Relaxed structures: Ca3MnNiO6

In Ca3MnNiO6, one Mn atom in 4 was replaced by Zn or Sn. All runs used one cell of 44 atoms, in which the atoms and the lattice relaxed.

Ca3MnNiO6 (R-3c), spin-polarized, not the ground state, relaxed in BEEF-vdW (VASP):
{"group": "R-3c", "cell": {"a": 9.236, "c": 10.665}, "sites": [["Ca", "18e", 0, 0.3605, 0.25], ["Mn", "6b", 0, 0, 0], ["Ni", "6a", 0, 0, 0.25], ["O", "36f", 0.0311, 0.1805, 0.392]]}

Ca3MnNiO6 (R-3c), spin-polarized, not the ground state, relaxed in HSE06 (our DFT code):
{"group": "R-3c", "cell": {"a": 9.117, "c": 10.502}, "sites": [["Ca", "18e", 0, 0.3609, 0.25], ["Mn", "6b", 0, 0, 0], ["Ni", "6a", 0, 0, 0.25], ["O", "36f", 0.0307, 0.1792, 0.392]]}

Zn substituting for Mn in Ca3MnNiO6 (R-3c), 1 in 4, spin-polarized, not the ground state, relaxed in r2SCAN (our DFT code):
{"group": "R-3", "cell": {"a": 9.116, "c": 20.986}, "sites": [["Ca", "18f", 0.0013, 0.3664, 0.8739], ["Ca", "18f", 0.0017, 0.6369, 0.6254], ["Mn", "3b", 0, 0, 0.5], ["Mn", "6c", 0, 0, 0.2503], ["Ni", "6c", 0, 0, 0.1231], ["Ni", "6c", 0, 0, 0.3752], ["O", "18f", 0.0272, 0.8494, 0.5545], ["O", "18f", 0.0294, 0.1787, 0.8042], ["O", "18f", 0.0303, 0.1795, 0.3046], ["O", "18f", 0.0333, 0.8471, 0.0594], ["Zn", "3a", 0, 0, 0]]}

Zn substituting for Mn in Ca3MnNiO6 (R-3c), 1 in 4, spin-polarized, not the ground state, relaxed in PBEsol (our DFT code):
{"group": "R-3", "cell": {"a": 9.048, "c": 20.909}, "sites": [["Ca", "18f", 0.002, 0.3678, 0.8739], ["Ca", "18f", 0.0069, 0.6383, 0.6252], ["Mn", "3b", 0, 0, 0.5], ["Mn", "6c", 0, 0, 0.2511], ["Ni", "6c", 0, 0, 0.1235], ["Ni", "6c", 0, 0, 0.3753], ["O", "18f", 0.024, 0.8483, 0.5548], ["O", "18f", 0.0254, 0.8392, 0.061], ["O", "18f", 0.0273, 0.1784, 0.8034], ["O", "18f", 0.0302, 0.1784, 0.3059], ["Zn", "3a", 0, 0, 0]]}

Zn substituting for Mn in Ca3MnNiO6 (R-3c), 1 in 4, spin-polarized, not the ground state, relaxed in BEEF-vdW (VASP):
{"group": "R-3", "cell": {"a": 9.256, "c": 21.379}, "sites": [["Ca", "18f", 0.0014, 0.365, 0.8739], ["Ca", "18f", 0.0042, 0.6393, 0.6252], ["Mn", "3b", 0, 0, 0.5], ["Mn", "6c", 0, 0, 0.2506], ["Ni", "6c", 0, 0, 0.1226], ["Ni", "6c", 0, 0, 0.3752], ["O", "18f", 0.021, 0.8463, 0.5544], ["O", "18f", 0.0289, 0.1788, 0.8031], ["O", "18f", 0.0294, 0.1783, 0.3054], ["O", "18f", 0.031, 0.8428, 0.0607], ["Zn", "3a", 0, 0, 0]]}

Zn substituting for Mn in Ca3MnNiO6 (R-3c), 1 in 4, spin-polarized, not the ground state, relaxed in r2SCAN+rVV10 (our DFT code):
{"group": "R-3", "cell": {"a": 9.08, "c": 20.923}, "sites": [["Ca", "18f", 0.0013, 0.3672, 0.8739], ["Ca", "18f", 0.002, 0.6362, 0.6255], ["Mn", "3b", 0, 0, 0.5], ["Mn", "6c", 0, 0, 0.2503], ["Ni", "6c", 0, 0, 0.1232], ["Ni", "6c", 0, 0, 0.3752], ["O", "18f", 0.0273, 0.8491, 0.5546], ["O", "18f", 0.0293, 0.179, 0.8043], ["O", "18f", 0.0303, 0.1799, 0.3047], ["O", "18f", 0.0329, 0.8465, 0.0594], ["Zn", "3a", 0, 0, 0]]}

Zn substituting for Mn in Ca3MnNiO6 (R-3c), 1 in 4, spin-polarized, not the ground state, relaxed in HSE06 (our DFT code):
{"group": "R-3", "cell": {"a": 9.129, "c": 21.065}, "sites": [["Ca", "18f", 0.0007, 0.3621, 0.3745], ["Ca", "18f", 0.0017, 0.3652, 0.8737], ["Mn", "3b", 0, 0, 0.5], ["Mn", "6c", 0, 0, 0.2503], ["Ni", "6c", 0, 0, 0.125], ["Ni", "6c", 0, 0, 0.3753], ["O", "18f", 0.0299, 0.8514, 0.554], ["O", "18f", 0.0301, 0.1789, 0.3041], ["O", "18f", 0.0302, 0.1791, 0.8035], ["O", "18f", 0.0372, 0.8505, 0.0571], ["Zn", "3a", 0, 0, 0]]}

Sn substituting for Mn in Ca3MnNiO6 (R-3c), 1 in 4, spin-polarized, not the ground state, relaxed in r2SCAN (our DFT code):
{"group": "R-3", "cell": {"a": 9.186, "c": 21.172}, "sites": [["Ca", "18f", 0.0012, 0.6386, 0.1259], ["Ca", "18f", 0.0063, 0.3604, 0.3752], ["Mn", "3b", 0, 0, 0.5], ["Mn", "6c", 0, 0, 0.2514], ["Ni", "6c", 0, 0, 0.1298], ["Ni", "6c", 0, 0, 0.3762], ["O", "18f", 0.0216, 0.8468, 0.5538], ["O", "18f", 0.0309, 0.1789, 0.3047], ["O", "18f", 0.0318, 0.1793, 0.803], ["O", "18f", 0.0399, 0.8468, 0.058], ["Sn", "3a", 0, 0, 0]]}

Sn substituting for Mn in Ca3MnNiO6 (R-3c), 1 in 4, spin-polarized, not the ground state, relaxed in PBEsol (our DFT code):
{"group": "R-3", "cell": {"a": 9.123, "c": 21.071}, "sites": [["Ca", "18f", 0.0012, 0.6381, 0.126], ["Ca", "18f", 0.0072, 0.3611, 0.375], ["Mn", "3b", 0, 0, 0.5], ["Mn", "6c", 0, 0, 0.2514], ["Ni", "6c", 0, 0, 0.1304], ["Ni", "6c", 0, 0, 0.3761], ["O", "18f", 0.019, 0.845, 0.554], ["O", "18f", 0.0291, 0.1787, 0.3048], ["O", "18f", 0.0309, 0.1792, 0.8032], ["O", "18f", 0.0407, 0.8459, 0.0584], ["Sn", "3a", 0, 0, 0]]}

Sn substituting for Mn in Ca3MnNiO6 (R-3c), 1 in 4, spin-polarized, not the ground state, relaxed in BEEF-vdW (VASP):
{"group": "R-3", "cell": {"a": 9.331, "c": 21.528}, "sites": [["Ca", "18f", 0.0022, 0.6421, 0.1257], ["Ca", "18f", 0.0073, 0.3585, 0.3751], ["Mn", "3b", 0, 0, 0.5], ["Mn", "6c", 0, 0, 0.2514], ["Ni", "6c", 0, 0, 0.1305], ["Ni", "6c", 0, 0, 0.3763], ["O", "18f", 0.0182, 0.8447, 0.5535], ["O", "18f", 0.0315, 0.1794, 0.3043], ["O", "18f", 0.0337, 0.1799, 0.8029], ["O", "18f", 0.0436, 0.8481, 0.0575], ["Sn", "3a", 0, 0, 0]]}

Sn substituting for Mn in Ca3MnNiO6 (R-3c), 1 in 4, spin-polarized, not the ground state, relaxed in r2SCAN+rVV10 (our DFT code):
{"group": "R-3", "cell": {"a": 9.147, "c": 21.112}, "sites": [["Ca", "18f", 0.0009, 0.6373, 0.126], ["Ca", "18f", 0.0061, 0.3614, 0.3752], ["Mn", "3b", 0, 0, 0.5], ["Mn", "6c", 0, 0, 0.2514], ["Ni", "6c", 0, 0, 0.1297], ["Ni", "6c", 0, 0, 0.3761], ["O", "18f", 0.0222, 0.8467, 0.5539], ["O", "18f", 0.0305, 0.1792, 0.3048], ["O", "18f", 0.0313, 0.1796, 0.8031], ["O", "18f", 0.0389, 0.8457, 0.0581], ["Sn", "3a", 0, 0, 0]]}

Sn substituting for Mn in Ca3MnNiO6 (R-3c), 1 in 4, spin-polarized, not the ground state, relaxed in HSE06 (our DFT code):
{"group": "R-3", "cell": {"a": 9.202, "c": 21.193}, "sites": [["Ca", "18f", 0.0017, 0.6407, 0.1259], ["Ca", "18f", 0.007, 0.3592, 0.3753], ["Mn", "3b", 0, 0, 0.5], ["Mn", "6c", 0, 0, 0.2512], ["Ni", "6c", 0, 0, 0.1294], ["Ni", "6c", 0, 0, 0.3761], ["O", "18f", 0.0194, 0.8464, 0.5535], ["O", "18f", 0.0308, 0.1781, 0.3044], ["O", "18f", 0.0329, 0.1787, 0.8028], ["O", "18f", 0.0425, 0.8495, 0.0581], ["Sn", "3a", 0, 0, 0]]}
